Y2AsO2 (I4/mmm)

This crystal was built from Y2BiO2 (I4/mmm) by replacing Bi by As.

Method
Structure relaxed by r2SCAN in our DFT code. Relaxed separately: the hybrid HSE06 (our DFT code), PBEsol (our DFT code) and the machine-learned potential MACE-MPA-0.

Computing times, on virtual CPUs of a shared AMD EPYC server
Method | k-points | One run
r2SCAN (our DFT code) | 10×10×10 | 39 s on 1 CPU
PBEsol (our DFT code) | 10×10×10 | 23 s on 1 CPU
r2SCAN (our DFT code, second run) | 10×10×10 | 18 s on 1 CPU
SCAN+rVV10 (VASP) | 10×10×10 | not given
HSE06 (our DFT code) | 8×8×8 | 32 s on 4 CPUs
MACE-MPA-0 | n/a | under 1 s on 1 CPU
One run is the wall time to compute the 5-atom cell from scratch, at fixed geometry with those k-points, plus any analysis of its bands, orbitals and charges, which differs between methods.

HSE06 tends to make a metal's bands too wide and its moments too large, so a GGA is often nearer to measurement. The density of states is a broadened average over interpolated bands, and can be 20% or more from the value at the Fermi level itself.

Structure
The crystal is tetragonal (I4/mmm). Its primitive cell in JSON:
{"lattice_angstrom": [[0.0, -3.7736, 0.0], [-3.7736, 0.0, 0.0], [1.8868, -1.8868, -6.3871]], "species": ["O", "O", "Y", "Y", "As"], "fractional": [[0.75, 0.75, 0.5], [0.25, 0.25, 0.5], [0.3393, 0.6607, 0.3214], [0.6607, 0.3393, 0.6786], [0.0, 0.0, 0.0]]}

Properties
Property | Method and value
Formation energy (eV/atom) | r2SCAN gives −2.965, HSE06 gives −2.837, PBEsol gives −2.758
Volume per atom (Å³) | r2SCAN gives 18.19, HSE06 gives 18.18, PBEsol gives 17.71, MACE-MPA-0 gives 18.37
Bulk modulus (GPa) | HSE06 gives 82, PBEsol gives 82
Density of states at E_F (states/eV per atom) | r2SCAN gives 0.15, HSE06 gives 0.13, PBEsol gives 0.16
Shear modulus (GPa) | PBEsol gives 32
Debye temperature from elasticity (K) | PBEsol gives 314

It has no band gap in r2SCAN, and the states at the Fermi level are mainly As p. It has none in HSE06 either.

Stability
At 0 K, r2SCAN finds no imaginary vibration at the zone centre, though MACE-MPA-0 finds almost no stiffness against one strain.